Relaxed structures: NbWS4

The amount of Ta in NbWS4 was varied, by putting it in place of one Nb atom in cells of 54 and 24 atoms. In each cell the atoms and the lattice relaxed.

Ta substituting for Nb in NbWS4 (P-6m2), 11.1% Ta, relaxed in PBE+D3(BJ):
{"group": "P-6m2", "cell": {"a": 9.681, "c": 12.009}, "sites": [["Nb", "1d", "1/3", "2/3", 0.5], ["Nb", "1f", "2/3", "1/3", 0.5], ["Nb", "6m", 0.0001, 0.3369, 0.5], ["S", "2g", 0, 0, 0.1288], ["S", "2h", "1/3", "2/3", 0.1288], ["S", "2i", "2/3", "1/3", 0.1287], ["S", "6n", 0.222, 0.444, 0.3676], ["S", "6n", 0.2224, 0.1112, 0.3687], ["S", "6n", 0.5561, 0.1121, 0.3661], ["S", "12o", 0, 0.3333, 0.1288], ["Ta", "1b", 0, 0, 0.5], ["W", "3j", 0.2222, 0.1111, 0], ["W", "3j", 0.2222, 0.4444, 0], ["W", "3j", 0.5555, 0.1111, 0]]}

Ta substituting for Nb in NbWS4 (P-6m2), 25% Ta, relaxed in PBE+D3(BJ):
{"group": "P-6m2", "cell": {"a": 6.454, "c": 12.012}, "sites": [["Nb", "3k", 0.0028, 0.5014, 0.5], ["S", "2g", 0, 0, 0.1287], ["S", "2h", "1/3", "2/3", 0.3665], ["S", "6n", 0.333, 0.1665, 0.3679], ["S", "6n", 0.5, 0, 0.1287], ["Ta", "1b", 0, 0, 0.5], ["W", "1c", "1/3", "2/3", 0], ["W", "3j", 0.3333, 0.1666, 0]]}
